Relaxed structures: MoTe2

One point defect at a time was put into strained MoTe2: Mo-on-Te antisite; Mo vacancy. The perfect cell has 24 atoms. Its lattice was held, and the atoms relaxed.

MoTe2 (P63/mmc), under +1% of biaxial strain in the (0001) plane, relaxed in rev-vdW-DF2 (VASP):
{"group": "P6_3/mmc", "cell": {"a": 3.57, "c": 13.99}, "sites": [["Mo", "2d", "1/3", "2/3", 0.75], ["Te", "4f", "1/3", "2/3", 0.1211]]}

A neutral Mo-on-Te antisite in MoTe2 (P63/mmc), under +1% of biaxial strain in the (0001) plane, 24-atom cell, spin-polarized, relaxed in rev-vdW-DF2 (VASP):
{"group": "P3m1", "cell": {"a": 7.139, "c": 13.99}, "sites": [["Mo", "1a", 0, 0, 0.2497], ["Mo", "1a", 0, 0, 0.6371], ["Mo", "1b", "1/3", "2/3", 0.7451], ["Mo", "3d", 0.0016, 0.5008, 0.2524], ["Mo", "3d", 0.3138, 0.1569, 0.7442], ["Te", "1a", 0, 0, 0.8865], ["Te", "1b", "1/3", "2/3", 0.1226], ["Te", "1b", "1/3", "2/3", 0.3815], ["Te", "3d", 0.0022, 0.5011, 0.8759], ["Te", "3d", 0.3299, 0.1649, 0.3802], ["Te", "3d", 0.3357, 0.1678, 0.1226], ["Te", "3d", 0.5003, 0.0006, 0.6173]]}

A neutral Mo vacancy in MoTe2 (P63/mmc), under +1% of biaxial strain in the (0001) plane, 24-atom cell, relaxed in rev-vdW-DF2 (VASP):
{"group": "P-6m2", "cell": {"a": 7.139, "c": 13.99}, "sites": [["Mo", "1d", "1/3", "2/3", 0.5], ["Mo", "3j", 0.0119, 0.506, 0], ["Mo", "3k", 0.3333, 0.1666, 0.5], ["Te", "2g", 0, 0, 0.3711], ["Te", "2h", "1/3", "2/3", 0.1329], ["Te", "6n", 0.3278, 0.1639, 0.1254], ["Te", "6n", 0.5001, 0.0002, 0.371]]}
